Relaxed structures: CsAsSe2

One point defect at a time was put into CsAsSe2: As vacancy (site 1 of 2); Se vacancy (site 4 of 4). The perfect cell has 32 atoms. Its lattice was held, and the atoms relaxed.

CsAsSe2 (P21/c), relaxed in PBEsol (VASP):
{"group": "P2_1/c", "cell": {"a": 6.99, "b": 14.701, "c": 11.162, "beta": 113.39}, "sites": [["As", "4e", 0.0924, 0.0582, 0.8456], ["As", "4e", 0.4724, 0.0039, 0.1702], ["Cs", "4e", 0.2175, 0.104, 0.432], ["Cs", "4e", 0.3037, 0.7036, 0.455], ["Se", "4e", 0.2002, 0.1753, 0.7432], ["Se", "4e", 0.2014, 0.1204, 0.0671], ["Se", "4e", 0.2732, 0.6047, 0.7472], ["Se", "4e", 0.3282, 0.5903, 0.1491]]}

A neutral As vacancy (site 1 of 2) in CsAsSe2 (P21/c), 32-atom cell, spin-polarized, relaxed in PBEsol (VASP):
31
Lattice="-6.9894 0 -0.0537 -2.4793 0 -10.2637 0 -14.7011 0" pbc="T T T"
Cs -4.761 -11.649 -9.818
Se -8.329 -12.947 -9.682
Cs -4.12 -5.879 -9.493
As -3.778 -0.865 -8.782
As -6.904 -14.681 -8.634
Se -1.931 -9.508 -7.853
Se -8.641 -1.622 -7.903
Se -5.555 -8.848 -7.754
Se -5.033 -2.603 -7.795
Se -7.63 -7.284 -6.947
Se -6.342 -13.424 -6.765
As -3.517 -8.137 -6.711
Se -6.171 -5.458 -5.968
Cs -2.877 -13.076 -5.937
Cs -2.654 -4.317 -5.44
Cs -7.004 -10.212 -4.849
Cs -6.584 -1.577 -4.593
Se -3.573 -9.179 -4.471
As -6.288 -6.402 -3.714
Se -3.113 -1.177 -3.714
As -2.278 -7.386 -3.39
Se -4.377 -12.113 -2.717
Se -0.752 -13.063 -2.613
Se -4.138 -5.917 -2.572
Se -7.368 -4.681 -2.519
As -2.505 -14.633 -1.84
As -5.639 -13.827 -1.703
Se -1.606 -8.602 -1.518
Cs -5.114 -8.99 -0.908
Se -1.069 -1.691 -0.815
Cs -4.586 -2.876 -0.737

A neutral Se vacancy (site 4 of 4) in CsAsSe2 (P21/c), 32-atom cell, relaxed in PBEsol (VASP):
31
Lattice="-6.9894 0 -0.0537 -2.4793 0 -10.2637 0 -14.7011 0" pbc="T T T"
Cs -4.065 -11.707 -9.755
As -7.33 -14.219 -9.465
Cs -4.266 -5.881 -9.408
As -4.092 -0.912 -8.963
Se -7.796 -6.15 -8.629
Se -7.351 -12.164 -8.376
Se -8.778 -0.978 -8.138
Se -4.937 -2.621 -7.626
Se -2.091 -9.761 -7.441
Se -5.473 -8.994 -7.41
As -7.259 -7.386 -6.73
As -3.455 -8.123 -6.39
Cs -3.036 -12.967 -5.803
Se -5.791 -5.595 -5.721
Cs -2.353 -4.392 -5.627
Cs -7.012 -10.358 -4.396
Cs -6.448 -1.833 -4.414
Se -3.587 -9.124 -4.165
Se -2.978 -1.317 -4.052
As -5.941 -6.556 -3.475
As -2.084 -7.37 -3.201
Se -3.847 -5.775 -2.493
Se -0.755 -13.352 -2.447
Se -7.278 -4.91 -2.421
Se -4.408 -12.391 -2.345
As -2.603 -0.27 -2.004
As -5.64 -14.273 -1.645
Se -1.464 -8.656 -1.353
Se -1.273 -2.056 -0.845
Cs -4.967 -9.058 -0.464
Cs -4.781 -3.139 -0.26
